Relaxed structures: Sb4Se4TeS

Biaxial strain was applied to Sb4Se4TeS in the (001) plane. Positive strain is tensile. Indices refer to the conventional cell of the ordered crystal (P2/m). On the hexagonal axes of the simpler crystal in which S and Te aren't told apart, (001) is of the type {0001}. The atoms and the rest of the lattice relaxed, so that the only stress is the imposed one.

Sb4Se4TeS (P2/m), relaxed in LDA (VASP):
{"group": "P2/m", "cell": {"a": 6.928, "b": 4.018, "c": 9.571, "beta": 103.44}, "sites": [["S", "1a", 0, 0, 0], ["Sb", "2m", 0.3955, 0, 0.213], ["Sb", "2n", 0.0876, 0.5, 0.8066], ["Se", "2m", 0.2097, 0, 0.6423], ["Se", "2n", 0.2899, 0.5, 0.3823], ["Te", "1e", 0.5, 0.5, 0]]}

Sb4Se4TeS (P2/m), relaxed in vdW-DF2 (VASP):
{"group": "P2/m", "cell": {"a": 7.358, "b": 4.254, "c": 10.328, "beta": 103.23}, "sites": [["S", "1a", 0, 0, 0], ["Sb", "2m", 0.3998, 0, 0.2104], ["Sb", "2n", 0.0907, 0.5, 0.8098], ["Se", "2m", 0.2122, 0, 0.653], ["Se", "2n", 0.2842, 0.5, 0.3652], ["Te", "1e", 0.5, 0.5, 0]]}

Sb4Se4TeS (P2/m), relaxed in rev-vdW-DF2 (CP2K):
{"group": "P2/m", "cell": {"a": 7.12, "b": 4.126, "c": 9.879, "beta": 103.38}, "sites": [["S", "1a", 0, 0, 0], ["Sb", "2m", 0.3964, 0, 0.2122], ["Sb", "2n", 0.089, 0.5, 0.807], ["Se", "2m", 0.2102, 0, 0.6445], ["Se", "2n", 0.2877, 0.5, 0.3772], ["Te", "1e", 0.5, 0.5, 0]]}

Sb4Se4TeS (P2/m), -0.5% biaxial strain in the (001) plane, relaxed in r2SCAN+D3(BJ) (our DFT code):
{"group": "P2/m", "cell": {"a": 6.936, "b": 4.023, "c": 10.055, "beta": 102.68}, "sites": [["S", "1a", 0, 0, 0], ["Sb", "2m", 0.3976, 0, 0.2082], ["Sb", "2n", 0.0902, 0.5, 0.8144], ["Se", "2m", 0.2135, 0, 0.6571], ["Se", "2n", 0.2851, 0.5, 0.3665], ["Te", "1e", 0.5, 0.5, 0]]}

Sb4Se4TeS (P2/m), -0.5% biaxial strain in the (001) plane, relaxed in rVV10 (our DFT code):
{"group": "P2/m", "cell": {"a": 7.124, "b": 4.125, "c": 9.962, "beta": 103.26}, "sites": [["S", "1a", 0, 0, 0], ["Sb", "2m", 0.3981, 0, 0.2127], ["Sb", "2n", 0.0892, 0.5, 0.8076], ["Se", "2m", 0.2103, 0, 0.646], ["Se", "2n", 0.2873, 0.5, 0.3754], ["Te", "1e", 0.5, 0.5, 0]]}

Sb4Se4TeS (P2/m), -0.5% biaxial strain in the (001) plane, relaxed in LDA (VASP):
{"group": "P2/m", "cell": {"a": 6.892, "b": 3.997, "c": 9.616, "beta": 103.25}, "sites": [["S", "1a", 0, 0, 0], ["Sb", "2m", 0.3952, 0, 0.213], ["Sb", "2n", 0.0875, 0.5, 0.8071], ["Se", "2m", 0.2099, 0, 0.6427], ["Se", "2n", 0.2897, 0.5, 0.3826], ["Te", "1e", 0.5, 0.5, 0]]}

Sb4Se4TeS (P2/m), -0.5% biaxial strain in the (001) plane, relaxed in HSE06+D3(BJ) (VASP):
{"group": "P2/m", "cell": {"a": 6.825, "b": 3.958, "c": 9.713, "beta": 102.97}, "sites": [["S", "1a", 0, 0, 0], ["Sb", "2m", 0.3966, 0, 0.2119], ["Sb", "2n", 0.0885, 0.5, 0.8105], ["Se", "2m", 0.2112, 0, 0.6488], ["Se", "2n", 0.2881, 0.5, 0.3764], ["Te", "1e", 0.5, 0.5, 0]]}

Sb4Se4TeS (P2/m), -1% biaxial strain in the (001) plane, relaxed in r2SCAN+D3(BJ) (our DFT code):
{"group": "P2/m", "cell": {"a": 6.901, "b": 4.002, "c": 10.099, "beta": 102.51}, "sites": [["S", "1a", 0, 0, 0], ["Sb", "2m", 0.3973, 0, 0.2084], ["Sb", "2n", 0.0902, 0.5, 0.8149], ["Se", "2m", 0.2137, 0, 0.6575], ["Se", "2n", 0.285, 0.5, 0.3668], ["Te", "1e", 0.5, 0.5, 0]]}

Sb4Se4TeS (P2/m), -1% biaxial strain in the (001) plane, relaxed in rVV10 (our DFT code):
{"group": "P2/m", "cell": {"a": 7.088, "b": 4.104, "c": 10.01, "beta": 103.09}, "sites": [["S", "1a", 0, 0, 0], ["Sb", "2m", 0.398, 0, 0.2127], ["Sb", "2n", 0.0892, 0.5, 0.8082], ["Se", "2m", 0.2105, 0, 0.6466], ["Se", "2n", 0.2871, 0.5, 0.3754], ["Te", "1e", 0.5, 0.5, 0]]}

Sb4Se4TeS (P2/m), -1% biaxial strain in the (001) plane, relaxed in LDA (VASP):
{"group": "P2/m", "cell": {"a": 6.858, "b": 3.977, "c": 9.663, "beta": 103.11}, "sites": [["S", "1a", 0, 0, 0], ["Sb", "2m", 0.3952, 0, 0.2132], ["Sb", "2n", 0.0873, 0.5, 0.8075], ["Se", "2m", 0.2099, 0, 0.6431], ["Se", "2n", 0.2899, 0.5, 0.3828], ["Te", "1e", 0.5, 0.5, 0]]}

Sb4Se4TeS (P2/m), -1% biaxial strain in the (001) plane, relaxed in HSE06+D3(BJ) (VASP):
{"group": "P2/m", "cell": {"a": 6.791, "b": 3.938, "c": 9.759, "beta": 102.78}, "sites": [["S", "1a", 0, 0, 0], ["Sb", "2m", 0.3963, 0, 0.212], ["Sb", "2n", 0.0886, 0.5, 0.811], ["Se", "2m", 0.2117, 0, 0.6493], ["Se", "2n", 0.2877, 0.5, 0.3765], ["Te", "1e", 0.5, 0.5, 0]]}

Sb4Se4TeS (P2/m), -1.5% biaxial strain in the (001) plane, relaxed in r2SCAN+D3(BJ) (our DFT code):
{"group": "P2/m", "cell": {"a": 6.866, "b": 3.982, "c": 10.143, "beta": 102.35}, "sites": [["S", "1a", 0, 0, 0], ["Sb", "2m", 0.3971, 0, 0.2085], ["Sb", "2n", 0.0901, 0.5, 0.8154], ["Se", "2m", 0.2139, 0, 0.6579], ["Se", "2n", 0.2848, 0.5, 0.3671], ["Te", "1e", 0.5, 0.5, 0]]}

Sb4Se4TeS (P2/m), -1.5% biaxial strain in the (001) plane, relaxed in rVV10 (our DFT code):
{"group": "P2/m", "cell": {"a": 7.053, "b": 4.083, "c": 10.059, "beta": 102.93}, "sites": [["S", "1a", 0, 0, 0], ["Sb", "2m", 0.398, 0, 0.2128], ["Sb", "2n", 0.0891, 0.5, 0.8088], ["Se", "2m", 0.2106, 0, 0.6472], ["Se", "2n", 0.287, 0.5, 0.3755], ["Te", "1e", 0.5, 0.5, 0]]}

Sb4Se4TeS (P2/m), -1.5% biaxial strain in the (001) plane, relaxed in LDA (VASP):
{"group": "P2/m", "cell": {"a": 6.823, "b": 3.957, "c": 9.708, "beta": 102.95}, "sites": [["S", "1a", 0, 0, 0], ["Sb", "2m", 0.395, 0, 0.2133], ["Sb", "2n", 0.0871, 0.5, 0.808], ["Se", "2m", 0.21, 0, 0.6436], ["Se", "2n", 0.2898, 0.5, 0.3831], ["Te", "1e", 0.5, 0.5, 0]]}

Sb4Se4TeS (P2/m), -1.5% biaxial strain in the (001) plane, relaxed in vdW-DF2 (VASP):
{"group": "P2/m", "cell": {"a": 7.247, "b": 4.19, "c": 10.481, "beta": 102.73}, "sites": [["S", "1a", 0, 0, 0], ["Sb", "2m", 0.3997, 0, 0.2102], ["Sb", "2n", 0.0909, 0.5, 0.8119], ["Se", "2m", 0.2125, 0, 0.6548], ["Se", "2n", 0.2837, 0.5, 0.365], ["Te", "1e", 0.5, 0.5, 0]]}

Sb4Se4TeS (P2/m), -1.5% biaxial strain in the (001) plane, relaxed in HSE06+D3(BJ) (VASP):
{"group": "P2/m", "cell": {"a": 6.757, "b": 3.918, "c": 9.808, "beta": 102.59}, "sites": [["S", "1a", 0, 0, 0], ["Sb", "2m", 0.3959, 0, 0.212], ["Sb", "2n", 0.0887, 0.5, 0.8117], ["Se", "2m", 0.2122, 0, 0.6501], ["Se", "2n", 0.2872, 0.5, 0.3764], ["Te", "1e", 0.5, 0.5, 0]]}

Sb4Se4TeS (P2/m), -1.5% biaxial strain in the (001) plane, relaxed in rev-vdW-DF2 (CP2K):
{"group": "P2/m", "cell": {"a": 7.012, "b": 4.064, "c": 10.025, "beta": 102.9}, "sites": [["S", "1a", 0, 0, 0], ["Sb", "2m", 0.3963, 0, 0.2122], ["Sb", "2n", 0.0888, 0.5, 0.8088], ["Se", "2m", 0.2104, 0, 0.6462], ["Se", "2n", 0.2875, 0.5, 0.3773], ["Te", "1e", 0.5, 0.5, 0]]}

Sb4Se4TeS (P2/m), -1.5% biaxial strain in the (001) plane, other dimensions held, relaxed in r2SCAN+D3(BJ) (our DFT code):
{"group": "P2/m", "cell": {"a": 6.866, "b": 3.982, "c": 10.003, "beta": 102.64}, "sites": [["S", "1a", 0, 0, 0], ["Sb", "2m", 0.3977, 0, 0.2102], ["Sb", "2n", 0.0892, 0.5, 0.8133], ["Se", "2m", 0.212, 0, 0.654], ["Se", "2n", 0.2865, 0.5, 0.3709], ["Te", "1e", 0.5, 0.5, 0]]}

Sb4Se4TeS (P2/m), -1.5% biaxial strain in the (001) plane, other dimensions held, relaxed in rVV10 (our DFT code):
{"group": "P2/m", "cell": {"a": 7.053, "b": 4.083, "c": 9.906, "beta": 103.22}, "sites": [["S", "1a", 0, 0, 0], ["Sb", "2m", 0.398, 0, 0.2141], ["Sb", "2n", 0.0884, 0.5, 0.8067], ["Se", "2m", 0.2091, 0, 0.6433], ["Se", "2n", 0.2884, 0.5, 0.3791], ["Te", "1e", 0.5, 0.5, 0]]}

Sb4Se4TeS (P2/m), -1.5% biaxial strain in the (001) plane, other dimensions held, relaxed in LDA (VASP):
{"group": "P2/m", "cell": {"a": 6.823, "b": 3.957, "c": 9.562, "beta": 103.22}, "sites": [["S", "1a", 0, 0, 0], ["Sb", "2m", 0.395, 0, 0.2146], ["Sb", "2n", 0.0865, 0.5, 0.806], ["Se", "2m", 0.2086, 0, 0.6397], ["Se", "2n", 0.291, 0.5, 0.3867], ["Te", "1e", 0.5, 0.5, 0]]}

Sb4Se4TeS (P2/m), -1.5% biaxial strain in the (001) plane, other dimensions held, relaxed in HSE06+D3(BJ) (VASP):
{"group": "P2/m", "cell": {"a": 6.757, "b": 3.918, "c": 9.662, "beta": 102.94}, "sites": [["S", "1a", 0, 0, 0], ["Sb", "2m", 0.3965, 0, 0.2136], ["Sb", "2n", 0.0871, 0.5, 0.8095], ["Se", "2m", 0.2096, 0, 0.6459], ["Se", "2n", 0.2896, 0.5, 0.3811], ["Te", "1e", 0.5, 0.5, 0]]}
